Relaxed structures: Co2InSb

Films of Co2InSb with (100) faces were cut to different thicknesses. Each has the bulk's composition, and bare surfaces. Indices refer to the conventional cell of the ordered crystal (P21). The in-plane lattice was held at the bulk's, and all atoms relaxed.

Co2InSb (P21), relaxed in PBEsol (VASP):
{"group": "P2_1", "cell": {"a": 4.936, "b": 4.923, "c": 4.982, "beta": 93.21}, "sites": [["Co", "2a", 0.1182, 0.8568, 0.8752], ["Co", "2a", 0.4056, 0.6399, 0.3446], ["In", "2a", 0.0812, 0.3396, 0.6506], ["Sb", "2a", 0.4075, 0.1637, 0.1712]]}

The (100) surface of Co2InSb (P21), 4.9 Å film, spin-polarized, relaxed in PBEsol (VASP):
8
Lattice="4.9234 0 0 0 4.9824 0 0 0 17.1283" pbc="T T F"
In 2.772 1.177 6.713
Sb 4.569 3.659 6.865
Co 1.716 3.069 8.229
Co 0.79 0.522 8.264
Co 4.178 2.191 8.899
Co 3.251 4.738 8.865
Sb 2.107 1.601 10.264
In 0.31 4.083 10.415

The (100) surface of Co2InSb (P21), 9.9 Å film, spin-polarized, relaxed in PBEsol (VASP):
16
Lattice="4.9234 0 0 0 4.9824 0 0 0 22.0568" pbc="T T F"
In 2.784 1.21 5.995
Co 0.363 1.02 7.07
Sb 4.459 3.514 7.303
Co 1.949 3.098 8.167
Sb 1.981 0.656 8.917
Co 4.345 1.671 9.135
In 0.657 3.451 10.512
Co 3.156 4.631 10.846
Co 0.694 0.906 11.21
In 3.118 2.086 11.545
Co 1.884 3.865 12.922
Sb 4.442 4.881 13.14
Co 4.41 2.439 13.89
Sb 1.997 2.022 14.754
Co 2.825 4.517 14.987
In 0.322 4.327 16.062

The (100) surface of Co2InSb (P21), 14.8 Å film, spin-polarized, relaxed in PBEsol (VASP):
24
Lattice="4.9234 0 0 0 4.9824 0 0 0 26.9852" pbc="T T F"
In 2.714 1.774 6.096
Co 0.262 1.579 7.052
Sb 4.322 4.143 7.633
Co 1.862 3.414 8.16
Sb 1.765 0.99 8.994
Co 4.318 2.033 9.118
Co 3.415 4.574 10.175
In 0.917 3.558 10.616
In 3.273 2.048 11.435
Co 0.724 0.976 11.559
Sb 4.167 4.527 13.031
Co 1.802 3.671 13.058
Co 4.264 2.142 13.927
Sb 1.706 1.287 13.954
Co 3.186 4.838 15.427
In 0.812 3.766 15.55
In 3.378 2.255 16.369
Co 0.953 1.24 16.81
Co 1.856 3.781 17.867
Sb 4.227 4.824 17.991
Co 4.323 2.4 18.825
Sb 1.86 1.671 19.352
Co 2.723 4.235 19.933
In 0.253 4.039 20.889
